Relaxed structures: Hf2ZrRhAu2Al3

One point defect at a time was put into Hf2ZrRhAu2Al3: Hf-on-Al antisite (site 2 of 2); Hf-on-Au antisite; H interstitial. The perfect cell has 36 atoms. Its lattice was held, and the atoms relaxed.

Hf2ZrRhAu2Al3 (Amm2), relaxed in PBEsol:
{"group": "Amm2", "cell": {"a": 4.071, "b": 11.631, "c": 6.672}, "sites": [["Al", "2b", 0.5, 0, 0.0382], ["Al", "4e", 0.5, 0.1194, 0.675], ["Au", "4e", 0.5, 0.1686, 0.2954], ["Hf", "4d", 0, 0.2047, 0.0008], ["Rh", "2a", 0, 0, 0.8008], ["Zr", "2a", 0, 0, 0.3843]]}

A neutral Hf-on-Al antisite (site 2 of 2) in Hf2ZrRhAu2Al3 (Amm2), 36-atom cell, relaxed in r2SCAN:
36
Lattice="-4.1054 0 6.694 -4.1054 0 -6.694 0 -11.6684 0" pbc="T T T"
Zr -4.1 -5.819 -5.91
Rh -4.103 -11.667 -5.381
Hf -4.182 -8.171 -3.312
Hf -4.115 -3.469 -3.343
Zr -4.155 -0.045 -2.562
Au -2.053 -9.683 -1.97
Rh -4.103 -5.83 -1.989
Au -6.158 -1.999 -1.993
Au -2.053 -1.97 -2.001
Au -6.158 -9.699 -1.926
Al -2.053 -7.205 -1.165
Al -6.158 -4.443 -1.158
Al -2.053 -4.431 -1.172
Al -6.158 -7.207 -1.146
Al -6.158 -0.074 -0.295
Al -2.053 0 -0.278
Hf -4.041 -9.252 -0.053
Hf -0.064 -9.252 -0.053
Hf -4.1 -2.416 -0.025
Zr -4.11 -5.819 0.784
Rh -4.108 -11.667 1.313
Au -2.053 -7.767 1.381
Au -6.158 -7.741 1.377
Au -6.158 -3.879 1.384
Au -2.053 -3.88 1.368
Hf -6.158 -10.271 2.137
Al -6.158 -1.456 2.138
Al -2.053 -10.279 2.173
Al -2.053 -1.412 2.16
Al -6.158 -5.819 3.116
Al -2.053 -5.812 3.115
Hf -4.029 -8.171 3.382
Hf -4.095 -3.469 3.351
Zr -4.056 -0.045 4.132
Rh -4.108 -5.83 4.705
Hf -4.111 -2.416 6.669

A neutral Hf-on-Al antisite (site 2 of 2) in Hf2ZrRhAu2Al3 (Amm2), 36-atom cell, relaxed in PBEsol:
36
Lattice="-4.0708 0 6.6719 -4.0708 0 -6.6719 0 -11.631 0" pbc="T T T"
Zr -4.066 -5.801 -5.893
Rh -4.07 -0.003 -5.366
Hf -4.142 -8.146 -3.302
Hf -4.08 -3.459 -3.33
Zr -4.116 -0.044 -2.561
Au -2.035 -9.647 -1.964
Rh -4.069 -5.813 -1.982
Au -6.106 -1.992 -1.983
Au -2.035 -1.966 -1.99
Au -6.106 -9.668 -1.928
Al -2.035 -7.185 -1.156
Al -2.035 -4.415 -1.162
Al -6.106 -7.189 -1.139
Al -6.106 -4.427 -1.149
Al -2.035 -11.627 -0.288
Al -6.106 -0.065 -0.3
Hf -4.016 -9.23 -0.052
Hf -0.055 -9.23 -0.052
Hf -4.066 -2.404 -0.024
Zr -4.075 -5.801 0.779
Rh -4.071 -0.003 1.306
Au -6.106 -7.713 1.374
Au -2.035 -7.745 1.375
Au -6.106 -3.865 1.38
Au -2.035 -3.866 1.365
Hf -6.106 -10.234 2.134
Al -6.106 -1.448 2.141
Al -2.035 -10.242 2.169
Al -2.035 -1.409 2.162
Al -6.106 -5.799 3.1
Al -2.035 -5.795 3.097
Hf -4.062 -3.459 3.342
Hf -3.999 -8.146 3.37
Zr -4.026 -0.044 4.111
Rh -4.073 -5.813 4.69
Hf -4.076 -2.404 6.648

A neutral Hf-on-Au antisite in Hf2ZrRhAu2Al3 (Amm2), 36-atom cell, relaxed in r2SCAN:
36
Lattice="-4.1054 0 6.694 -4.1054 0 -6.694 0 -11.6684 0" pbc="T T T"
Hf -4.099 -2.417 -6.674
Zr -4.091 -5.803 -5.908
Rh -4.107 -0.079 -5.365
Hf -4.097 -3.427 -3.353
Hf -4.158 -8.131 -3.327
Zr -4.134 -0.023 -2.585
Hf -2.053 -9.732 -2.1
Au -6.158 -9.679 -1.981
Rh -4.119 -5.761 -2
Au -6.158 -1.986 -1.976
Au -2.053 -1.913 -1.955
Al -2.053 -7.149 -1.189
Al -6.158 -4.431 -1.151
Al -2.053 -4.402 -1.159
Al -6.158 -7.2 -1.113
Al -6.158 -0.036 -0.275
Al -2.053 -0.012 -0.196
Hf -4.089 -9.323 -0.028
Hf -0.017 -9.323 -0.028
Hf -4.112 -2.417 0.02
Zr -4.12 -5.803 0.786
Au -2.053 -7.82 1.314
Rh -4.104 -0.079 1.329
Au -6.158 -3.881 1.385
Au -2.053 -3.872 1.387
Au -6.158 -7.852 1.466
Al -6.158 -10.354 1.986
Al -2.053 -10.295 2.154
Al -6.158 -1.42 2.187
Al -2.053 -1.412 2.192
Al -6.158 -5.825 3.116
Al -2.053 -5.826 3.093
Hf -4.114 -3.427 3.341
Hf -4.053 -8.131 3.367
Zr -4.076 -0.023 4.109
Rh -4.092 -5.761 4.694

A neutral Hf-on-Au antisite in Hf2ZrRhAu2Al3 (Amm2), 36-atom cell, relaxed in PBEsol:
36
Lattice="-4.0708 0 6.6719 -4.0708 0 -6.6719 0 -11.631 0" pbc="T T T"
Hf -4.062 -2.407 -6.654
Zr -4.054 -5.786 -5.891
Rh -4.072 -0.072 -5.349
Hf -4.113 -8.113 -3.317
Hf -4.063 -3.42 -3.34
Zr -4.089 -0.015 -2.581
Hf -2.035 -9.698 -2.086
Au -6.106 -9.651 -1.971
Rh -4.083 -5.752 -1.991
Au -6.106 -1.977 -1.972
Au -2.035 -1.917 -1.951
Al -2.035 -7.129 -1.171
Al -6.106 -7.187 -1.103
Al -6.106 -4.416 -1.147
Al -2.035 -4.39 -1.15
Al -6.106 -0.032 -0.288
Al -2.035 -0.019 -0.204
Hf -4.04 -9.291 -0.033
Hf -0.031 -9.291 -0.033
Hf -4.08 -2.407 0.018
Zr -4.088 -5.786 0.781
Au -2.035 -7.789 1.324
Rh -4.069 -0.072 1.322
Au -6.106 -3.867 1.38
Au -2.035 -3.859 1.382
Au -6.106 -7.821 1.455
Al -6.106 -10.307 1.984
Al -2.035 -10.256 2.159
Al -6.106 -1.416 2.178
Al -2.035 -1.41 2.188
Al -6.106 -5.802 3.099
Al -2.035 -5.808 3.078
Hf -4.079 -3.42 3.332
Hf -4.028 -8.113 3.355
Zr -4.053 -0.015 4.091
Rh -4.058 -5.752 4.681

A neutral H interstitial in Hf2ZrRhAu2Al3 (Amm2), 36-atom cell, relaxed in r2SCAN:
37
Lattice="-4.1054 0 6.694 -4.1054 0 -6.694 0 -11.6684 0" pbc="T T T"
Zr -4.05 -5.765 -5.908
Rh -4.05 -11.602 -5.382
Hf -4.05 -8.173 -3.386
Hf -4.05 -3.366 -3.402
Zr -4.05 -11.602 -2.595
Rh -4.05 -5.782 -2.063
Au -6.105 -9.63 -2.001
Au -1.995 -9.63 -2.001
Au -6.11 -1.907 -1.996
Au -1.99 -1.907 -1.996
Al -6.102 -7.158 -1.204
Al -1.998 -7.158 -1.204
Al -6.031 -4.373 -1.202
Al -2.069 -4.373 -1.202
Al -6.101 -11.598 -0.272
Al -1.999 -11.598 -0.272
Hf -8.155 -9.224 -0.032
Hf -4.05 -9.215 -0.03
Hf -8.155 -2.298 -0.021
Hf -4.05 -2.3 -0.031
Zr -4.05 -5.776 0.754
Rh -4.05 -11.6 1.311
Au -6.105 -7.738 1.339
Au -1.995 -7.738 1.339
Au -6.093 -3.792 1.341
Au -2.006 -3.792 1.341
Al -6.101 -10.211 2.146
Al -1.999 -10.211 2.146
Al -6.101 -1.319 2.152
Al -1.999 -1.319 2.152
Al -6.109 -5.768 3.061
Al -1.991 -5.768 3.061
Hf -4.05 -8.166 3.304
Hf -4.05 -3.351 3.277
Zr -4.05 -11.601 4.101
Rh -4.05 -5.766 4.609
H -4.05 -4.429 5.741

A neutral H interstitial in Hf2ZrRhAu2Al3 (Amm2), 36-atom cell, relaxed in PBEsol:
37
Lattice="-4.0708 0 6.6719 -4.0708 0 -6.6719 0 -11.631 0" pbc="T T T"
Zr -4.016 -5.746 -5.895
Rh -4.016 -11.566 -5.364
Hf -4.016 -8.145 -3.376
Hf -4.016 -3.359 -3.393
Zr -4.016 -11.565 -2.59
Rh -4.016 -5.768 -2.058
Au -6.053 -9.6 -1.995
Au -1.978 -9.6 -1.995
Au -6.058 -1.899 -1.99
Au -1.974 -1.899 -1.99
Al -6.052 -7.139 -1.195
Al -1.98 -7.139 -1.195
Al -5.974 -4.355 -1.194
Al -2.057 -4.355 -1.194
Al -6.05 -11.561 -0.28
Al -1.981 -11.561 -0.28
Hf -8.087 -9.197 -0.031
Hf -4.016 -9.188 -0.03
Hf -8.087 -2.292 -0.022
Hf -4.016 -2.289 -0.03
Zr -4.016 -5.758 0.749
Rh -4.016 -11.562 1.308
Au -6.054 -7.713 1.335
Au -1.978 -7.713 1.335
Au -6.041 -3.78 1.337
Au -1.991 -3.78 1.337
Al -6.05 -10.175 2.143
Al -1.982 -10.175 2.143
Al -6.05 -1.318 2.149
Al -1.982 -1.318 2.149
Al -6.057 -5.75 3.041
Al -1.974 -5.75 3.041
Hf -4.016 -8.136 3.294
Hf -4.016 -3.346 3.27
Zr -4.016 -11.563 4.084
Rh -4.016 -5.749 4.596
H -4.016 -4.406 5.737
